Crystal record: Na2LiAgCl4 (R-3m)

Na2LiAgCl4 was built from Li3AgF4 (R-3m; itself made from LiF by substitution) by replacing F by Cl, then replacing 66.7% of the Li by Na in an ordered pattern.

Structure relaxed by PBEsol in the program GPAW. Relaxed separately: the machine-learned potential PET-OMat-S.

Computing times, on virtual CPUs of a shared server
Method | k-points | One run
PBEsol (GPAW) | 9×9×9 | 8.6 min on 8 CPUs
PET-OMat-S | n/a | under 1 s on 1 CPU
One run is the wall time to compute the 8-atom cell from scratch, at fixed geometry with those k-points, plus any analysis of its bands, orbitals and charges, which differs between methods.

Trigonal, R-3m (No. 166, hexagonal axes), with a = 3.850 Å, c = 37.595 Å
Na 6c (0, 0, 0.2479)
Li 3b (0, 0, 1/2)
Cl 6c (0, 0, 0.3751), 6c (0, 0, 0.1296)
Ag 3a (0, 0, 0)

Na has 6 Cl at 2.76 to 2.77 Å; Li has 6 Cl at 2.62 Å; Ag has 6 Cl at 2.72 Å.

At 0 K, PET-OMat-S finds no imaginary vibration at the zone centre.

Volume per atom (Å³): PBEsol gives 20.10, PET-OMat-S gives 21.40
Bulk modulus (GPa): PET-OMat-S gives 28